Relaxed structures: LaAlGe

In LaAlGe, a fraction x of the Al atoms was replaced by Pt. Every composition used one cell of 12 atoms with 4 of these sites, and the atoms and the lattice relaxed.

LaAlGe (I41md), relaxed in BEEF-vdW (VASP):
{"group": "I4_1md", "cell": {"a": 4.381, "c": 14.857}, "sites": [["Al", "4a", 0, 0, 0.4138], ["Ge", "4a", 0, 0, 0.5807], ["La", "4a", 0, 0, 0.9972]]}

La4Al3PtGe4 (C2), relaxed in PBEsol (our DFT code):
{"group": "C2", "cell": {"a": 6.08, "b": 14.859, "c": 6.08, "beta": 90.51}, "sites": [["Al", "2b", 0, 0.0894, 0.5], ["Al", "4c", 0.2371, 0.335, 0.261], ["Ge", "2a", 0, 0.4182, 0], ["Ge", "2b", 0, 0.9222, 0.5], ["Ge", "4c", 0.2478, 0.6691, 0.7529], ["La", "2a", 0, 0.0042, 0], ["La", "2b", 0, 0.507, 0.5], ["La", "4c", 0.2416, 0.7503, 0.2405], ["Pt", "2a", 0, 0.5833, 0]]}

La4Al3PtGe4 (C2), relaxed in BEEF-vdW (VASP):
{"group": "C2", "cell": {"a": 6.173, "b": 15.043, "c": 6.173, "beta": 90.74}, "sites": [["Al", "2b", 0, 0.0892, 0.5], ["Al", "4c", 0.239, 0.3348, 0.2591], ["Ge", "2a", 0, 0.4171, 0], ["Ge", "2b", 0, 0.9225, 0.5], ["Ge", "4c", 0.2492, 0.6694, 0.7518], ["La", "2a", 0, 0.0034, 0], ["La", "2b", 0, 0.5068, 0.5], ["La", "4c", 0.2427, 0.7512, 0.2415], ["Pt", "2a", 0, 0.5833, 0]]}

La4Al3PtGe4 (C2), relaxed in HSE06 (our DFT code):
{"group": "C2", "cell": {"a": 6.143, "b": 14.921, "c": 6.143, "beta": 90.54}, "sites": [["Al", "2b", 0, 0.0896, 0.5], ["Al", "4c", 0.2388, 0.3347, 0.2577], ["Ge", "2a", 0, 0.4181, 0], ["Ge", "2b", 0, 0.9224, 0.5], ["Ge", "4c", 0.2465, 0.6689, 0.7539], ["La", "2a", 0, 0.0042, 0], ["La", "2b", 0, 0.5069, 0.5], ["La", "4c", 0.2428, 0.7509, 0.2417], ["Pt", "2a", 0, 0.5828, 0]]}

La2AlPtGe2 (Pc), relaxed in PBEsol (our DFT code):
{"group": "Pc", "cell": {"a": 6.056, "b": 6.045, "c": 8.034, "beta": 111.86}, "sites": [["Al", "2a", 0.8948, 0.1085, 0.826], ["Ge", "2a", 0.0815, 0.1249, 0.1598], ["Ge", "2a", 0.5879, 0.3758, 0.6604], ["La", "2a", 0.0099, 0.3857, 0.4988], ["La", "2a", 0.4842, 0.1336, 0.993], ["Pt", "2a", 0.4251, 0.3707, 0.3288]]}

La2AlPtGe2 (Pc), relaxed in BEEF-vdW (VASP):
{"group": "Pc", "cell": {"a": 6.148, "b": 6.142, "c": 8.151, "beta": 111.73}, "sites": [["Al", "2a", 0.899, 0.1125, 0.8259], ["Ge", "2a", 0.0786, 0.1239, 0.1577], ["Ge", "2a", 0.5877, 0.3729, 0.6619], ["La", "2a", 0.008, 0.3842, 0.4977], ["La", "2a", 0.487, 0.133, 0.9943], ["Pt", "2a", 0.4232, 0.371, 0.3292]]}

La2AlPtGe2 (Pc), relaxed in HSE06 (our DFT code):
{"group": "Pc", "cell": {"a": 6.114, "b": 6.108, "c": 8.078, "beta": 111.92}, "sites": [["Al", "2a", 0.8953, 0.1105, 0.8253], ["Ge", "2a", 0.082, 0.1252, 0.1595], ["Ge", "2a", 0.5864, 0.3751, 0.6606], ["La", "2a", 0.009, 0.3849, 0.4987], ["La", "2a", 0.4852, 0.1318, 0.9937], ["Pt", "2a", 0.4256, 0.3715, 0.3289]]}

La4AlPt3Ge4 (C2), relaxed in PBEsol (our DFT code):
{"group": "C2", "cell": {"a": 6.023, "b": 14.956, "c": 6.026, "beta": 90.68}, "sites": [["Al", "2b", 0, 0.9135, 0.5], ["Ge", "2a", 0, 0.5788, 0], ["Ge", "2b", 0, 0.0801, 0.5], ["Ge", "4c", 0.2498, 0.8295, 0.7476], ["La", "2a", 0, 0.0014, 0], ["La", "2b", 0, 0.5023, 0.5], ["La", "4c", 0.2436, 0.246, 0.7571], ["Pt", "2a", 0, 0.4128, 0], ["Pt", "4c", 0.2439, 0.6635, 0.7492]]}

La4AlPt3Ge4 (C2), relaxed in BEEF-vdW (VASP):
{"group": "C2", "cell": {"a": 6.11, "b": 15.252, "c": 6.115, "beta": 90.81}, "sites": [["Al", "2b", 0, 0.9135, 0.5], ["Ge", "2a", 0, 0.579, 0], ["Ge", "2b", 0, 0.0787, 0.5], ["Ge", "4c", 0.2488, 0.8299, 0.7455], ["La", "2a", 0, 0.0003, 0], ["La", "2b", 0, 0.5016, 0.5], ["La", "4c", 0.244, 0.2464, 0.7564], ["Pt", "2a", 0, 0.4129, 0], ["Pt", "4c", 0.244, 0.6642, 0.7487]]}

La4AlPt3Ge4 (C2), relaxed in HSE06 (our DFT code):
{"group": "C2", "cell": {"a": 6.086, "b": 15.02, "c": 6.086, "beta": 90.78}, "sites": [["Al", "2b", 0, 0.913, 0.5], ["Ge", "2a", 0, 0.5792, 0], ["Ge", "2b", 0, 0.0804, 0.5], ["Ge", "4c", 0.2499, 0.8296, 0.7467], ["La", "2a", 0, 0.0018, 0], ["La", "2b", 0, 0.5027, 0.5], ["La", "4c", 0.2439, 0.2457, 0.7566], ["Pt", "2a", 0, 0.4119, 0], ["Pt", "4c", 0.2434, 0.6635, 0.749]]}

LaPtGe (Fdd2), relaxed in r2SCAN (our DFT code):
{"group": "Fdd2", "cell": {"a": 6.065, "b": 6.066, "c": 15.042}, "sites": [["Ge", "8a", 0, 0, 0.4204], ["La", "8a", 0, 0, 0.0013], ["Pt", "8a", 0, 0, 0.5866]]}

LaPtGe (started in Fdd2), relaxed in PBEsol (our DFT code):
{"group": "I4_1md", "cell": {"a": 4.242, "c": 14.946}, "sites": [["Ge", "4a", 0, 0, 0.5794], ["La", "4a", 0, 0, 0.9986], ["Pt", "4a", 0, 0, 0.4136]]}

LaPtGe (Fdd2), relaxed in BEEF-vdW (VASP):
{"group": "Fdd2", "cell": {"a": 6.082, "b": 6.085, "c": 15.312}, "sites": [["Ge", "8a", 0, 0, 0.4206], ["La", "8a", 0, 0, 0.0021], ["Pt", "8a", 0, 0, 0.5856]]}

LaPtGe (Fdd2), relaxed in HSE06 (our DFT code):
{"group": "Fdd2", "cell": {"a": 6.053, "b": 6.054, "c": 15.044}, "sites": [["Ge", "8a", 0, 0, 0.4204], ["La", "8a", 0, 0, 0.0014], ["Pt", "8a", 0, 0, 0.5865]]}
